Relaxed structures: Hf3ZrC2N2

In Hf3ZrC2N2, every Zr atom was replaced by Ti, Nb or Ta. Each began in the structure of Hf3ZrC2N2, and the atoms and the lattice relaxed within its symmetry.

Hf3ZrC2N2 (P4/mmm), relaxed in r2SCAN (our DFT code):
{"group": "P4/mmm", "cell": {"a": 3.256, "c": 9.181}, "sites": [["C", "1a", 0, 0, 0], ["C", "1b", 0, 0, 0.5], ["Hf", "1d", 0.5, 0.5, 0.5], ["Hf", "2g", 0, 0, 0.2491], ["N", "2h", 0.5, 0.5, 0.2536], ["Zr", "1c", 0.5, 0.5, 0]]}

Hf3ZrC2N2 (P4/mmm), relaxed in PBEsol (our DFT code):
{"group": "P4/mmm", "cell": {"a": 3.234, "c": 9.124}, "sites": [["C", "1a", 0, 0, 0], ["C", "1b", 0, 0, 0.5], ["Hf", "1d", 0.5, 0.5, 0.5], ["Hf", "2g", 0, 0, 0.2494], ["N", "2h", 0.5, 0.5, 0.2529], ["Zr", "1c", 0.5, 0.5, 0]]}

Hf3ZrC2N2 (P4/mmm), relaxed in LDA (VASP):
{"group": "P4/mmm", "cell": {"a": 3.212, "c": 9.065}, "sites": [["C", "1a", 0, 0, 0], ["C", "1b", 0, 0, 0.5], ["Hf", "1d", 0.5, 0.5, 0.5], ["Hf", "2g", 0, 0, 0.2497], ["N", "2h", 0.5, 0.5, 0.2534], ["Zr", "1c", 0.5, 0.5, 0]]}

Hf3ZrC2N2 (P4/mmm), relaxed in MS0 (VASP):
{"group": "P4/mmm", "cell": {"a": 3.243, "c": 9.142}, "sites": [["C", "1a", 0, 0, 0], ["C", "1b", 0, 0, 0.5], ["Hf", "1d", 0.5, 0.5, 0.5], ["Hf", "2g", 0, 0, 0.2497], ["N", "2h", 0.5, 0.5, 0.2539], ["Zr", "1c", 0.5, 0.5, 0]]}

Hf3ZrC2N2 (P4/mmm), relaxed in r2SCAN+SOC (our DFT code):
{"group": "P4/mmm", "cell": {"a": 3.255, "c": 9.177}, "sites": [["C", "1a", 0, 0, 0], ["C", "1b", 0, 0, 0.5], ["Hf", "1d", 0.5, 0.5, 0.5], ["Hf", "2g", 0, 0, 0.2491], ["N", "2h", 0.5, 0.5, 0.2536], ["Zr", "1c", 0.5, 0.5, 0]]}

Hf3ZrC2N2 (P4/mmm), relaxed in HSE06 (our DFT code):
{"group": "P4/mmm", "cell": {"a": 3.25, "c": 9.175}, "sites": [["C", "1a", 0, 0, 0], ["C", "1b", 0, 0, 0.5], ["Hf", "1d", 0.5, 0.5, 0.5], ["Hf", "2g", 0, 0, 0.2488], ["N", "2h", 0.5, 0.5, 0.2529], ["Zr", "1c", 0.5, 0.5, 0]]}

Hf3TiC2N2 (P4/mmm), relaxed in PBEsol (our DFT code):
{"group": "P4/mmm", "cell": {"a": 3.172, "c": 8.997}, "sites": [["C", "1a", 0, 0, 0], ["C", "1b", 0, 0, 0.5], ["Hf", "1d", 0.5, 0.5, 0.5], ["Hf", "2g", 0, 0, 0.2438], ["N", "2h", 0.5, 0.5, 0.2452], ["Ti", "1c", 0.5, 0.5, 0]]}

Hf3TiC2N2 (P4/mmm), relaxed in LDA (VASP):
{"group": "P4/mmm", "cell": {"a": 3.149, "c": 8.936}, "sites": [["C", "1a", 0, 0, 0], ["C", "1b", 0, 0, 0.5], ["Hf", "1d", 0.5, 0.5, 0.5], ["Hf", "2g", 0, 0, 0.244], ["N", "2h", 0.5, 0.5, 0.2457], ["Ti", "1c", 0.5, 0.5, 0]]}

Hf3TiC2N2 (P4/mmm), relaxed in r2SCAN+SOC (our DFT code):
{"group": "P4/mmm", "cell": {"a": 3.189, "c": 9.061}, "sites": [["C", "1a", 0, 0, 0], ["C", "1b", 0, 0, 0.5], ["Hf", "1d", 0.5, 0.5, 0.5], ["Hf", "2g", 0, 0, 0.2426], ["N", "2h", 0.5, 0.5, 0.2465], ["Ti", "1c", 0.5, 0.5, 0]]}

Hf3TiC2N2 (P4/mmm), relaxed in HSE06 (our DFT code):
{"group": "P4/mmm", "cell": {"a": 3.185, "c": 9.051}, "sites": [["C", "1a", 0, 0, 0], ["C", "1b", 0, 0, 0.5], ["Hf", "1d", 0.5, 0.5, 0.5], ["Hf", "2g", 0, 0, 0.2434], ["N", "2h", 0.5, 0.5, 0.2447], ["Ti", "1c", 0.5, 0.5, 0]]}

Hf3NbC2N2 (P4/mmm), relaxed in PBEsol (our DFT code):
{"group": "P4/mmm", "cell": {"a": 3.189, "c": 9.068}, "sites": [["C", "1a", 0, 0, 0], ["C", "1b", 0, 0, 0.5], ["Hf", "1d", 0.5, 0.5, 0.5], ["Hf", "2g", 0, 0, 0.2463], ["N", "2h", 0.5, 0.5, 0.2499], ["Nb", "1c", 0.5, 0.5, 0]]}

Hf3NbC2N2 (P4/mmm), relaxed in LDA (VASP):
{"group": "P4/mmm", "cell": {"a": 3.172, "c": 9.02}, "sites": [["C", "1a", 0, 0, 0], ["C", "1b", 0, 0, 0.5], ["Hf", "1d", 0.5, 0.5, 0.5], ["Hf", "2g", 0, 0, 0.247], ["N", "2h", 0.5, 0.5, 0.2513], ["Nb", "1c", 0.5, 0.5, 0]]}

Hf3NbC2N2 (P4/mmm), relaxed in r2SCAN+SOC (our DFT code):
{"group": "P4/mmm", "cell": {"a": 3.207, "c": 9.128}, "sites": [["C", "1a", 0, 0, 0], ["C", "1b", 0, 0, 0.5], ["Hf", "1d", 0.5, 0.5, 0.5], ["Hf", "2g", 0, 0, 0.245], ["N", "2h", 0.5, 0.5, 0.2512], ["Nb", "1c", 0.5, 0.5, 0]]}

Hf3NbC2N2 (P4/mmm), relaxed in HSE06 (our DFT code):
{"group": "P4/mmm", "cell": {"a": 3.203, "c": 9.111}, "sites": [["C", "1a", 0, 0, 0], ["C", "1b", 0, 0, 0.5], ["Hf", "1d", 0.5, 0.5, 0.5], ["Hf", "2g", 0, 0, 0.2449], ["N", "2h", 0.5, 0.5, 0.2507], ["Nb", "1c", 0.5, 0.5, 0]]}

Hf3TaC2N2 (P4/mmm), relaxed in PBEsol (our DFT code):
{"group": "P4/mmm", "cell": {"a": 3.187, "c": 9.048}, "sites": [["C", "1a", 0, 0, 0], ["C", "1b", 0, 0, 0.5], ["Hf", "1d", 0.5, 0.5, 0.5], ["Hf", "2g", 0, 0, 0.2476], ["N", "2h", 0.5, 0.5, 0.2478], ["Ta", "1c", 0.5, 0.5, 0]]}

Hf3TaC2N2 (P4/mmm), relaxed in LDA (VASP):
{"group": "P4/mmm", "cell": {"a": 3.167, "c": 8.989}, "sites": [["C", "1a", 0, 0, 0], ["C", "1b", 0, 0, 0.5], ["Hf", "1d", 0.5, 0.5, 0.5], ["Hf", "2g", 0, 0, 0.248], ["N", "2h", 0.5, 0.5, 0.2484], ["Ta", "1c", 0.5, 0.5, 0]]}

Hf3TaC2N2 (P4/mmm), relaxed in MS0 (VASP):
{"group": "P4/mmm", "cell": {"a": 3.189, "c": 9.067}, "sites": [["C", "1a", 0, 0, 0], ["C", "1b", 0, 0, 0.5], ["Hf", "1d", 0.5, 0.5, 0.5], ["Hf", "2g", 0, 0, 0.2468], ["N", "2h", 0.5, 0.5, 0.2489], ["Ta", "1c", 0.5, 0.5, 0]]}

Hf3TaC2N2 (P4/mmm), relaxed in r2SCAN+SOC (our DFT code):
{"group": "P4/mmm", "cell": {"a": 3.203, "c": 9.104}, "sites": [["C", "1a", 0, 0, 0], ["C", "1b", 0, 0, 0.5], ["Hf", "1d", 0.5, 0.5, 0.5], ["Hf", "2g", 0, 0, 0.2468], ["N", "2h", 0.5, 0.5, 0.2483], ["Ta", "1c", 0.5, 0.5, 0]]}

Hf3TaC2N2 (P4/mmm), relaxed in HSE06 (our DFT code):
{"group": "P4/mmm", "cell": {"a": 3.202, "c": 9.088}, "sites": [["C", "1a", 0, 0, 0], ["C", "1b", 0, 0, 0.5], ["Hf", "1d", 0.5, 0.5, 0.5], ["Hf", "2g", 0, 0, 0.2468], ["N", "2h", 0.5, 0.5, 0.248], ["Ta", "1c", 0.5, 0.5, 0]]}

Hf3TaC2N2 (P4/mmm), held on the lattice of Hf3ZrC2N2, relaxed in r2SCAN (our DFT code):
{"group": "P4/mmm", "cell": {"a": 3.256, "c": 9.182}, "sites": [["C", "1a", 0, 0, 0], ["C", "1b", 0, 0, 0.5], ["Hf", "1d", 0.5, 0.5, 0.5], ["Hf", "2g", 0, 0, 0.2466], ["N", "2h", 0.5, 0.5, 0.2482], ["Ta", "1c", 0.5, 0.5, 0]]}

Hf3TaC2N2 (P4/mmm), held on the lattice of Hf3ZrC2N2, relaxed in PBEsol (our DFT code):
{"group": "P4/mmm", "cell": {"a": 3.234, "c": 9.124}, "sites": [["C", "1a", 0, 0, 0], ["C", "1b", 0, 0, 0.5], ["Hf", "1d", 0.5, 0.5, 0.5], ["Hf", "2g", 0, 0, 0.2474], ["N", "2h", 0.5, 0.5, 0.2476], ["Ta", "1c", 0.5, 0.5, 0]]}

Hf3TaC2N2 (P4/mmm), held on the lattice of Hf3ZrC2N2, relaxed in LDA (VASP):
{"group": "P4/mmm", "cell": {"a": 3.212, "c": 9.065}, "sites": [["C", "1a", 0, 0, 0], ["C", "1b", 0, 0, 0.5], ["Hf", "1d", 0.5, 0.5, 0.5], ["Hf", "2g", 0, 0, 0.2478], ["N", "2h", 0.5, 0.5, 0.2483], ["Ta", "1c", 0.5, 0.5, 0]]}

Hf3TaC2N2 (P4/mmm), held on the lattice of Hf3ZrC2N2, relaxed in r2SCAN+SOC (our DFT code):
{"group": "P4/mmm", "cell": {"a": 3.255, "c": 9.177}, "sites": [["C", "1a", 0, 0, 0], ["C", "1b", 0, 0, 0.5], ["Hf", "1d", 0.5, 0.5, 0.5], ["Hf", "2g", 0, 0, 0.2465], ["N", "2h", 0.5, 0.5, 0.2483], ["Ta", "1c", 0.5, 0.5, 0]]}

Hf3TaC2N2 (P4/mmm), held on the lattice of Hf3ZrC2N2, relaxed in HSE06 (our DFT code):
{"group": "P4/mmm", "cell": {"a": 3.25, "c": 9.175}, "sites": [["C", "1a", 0, 0, 0], ["C", "1b", 0, 0, 0.5], ["Hf", "1d", 0.5, 0.5, 0.5], ["Hf", "2g", 0, 0, 0.2465], ["N", "2h", 0.5, 0.5, 0.2478], ["Ta", "1c", 0.5, 0.5, 0]]}
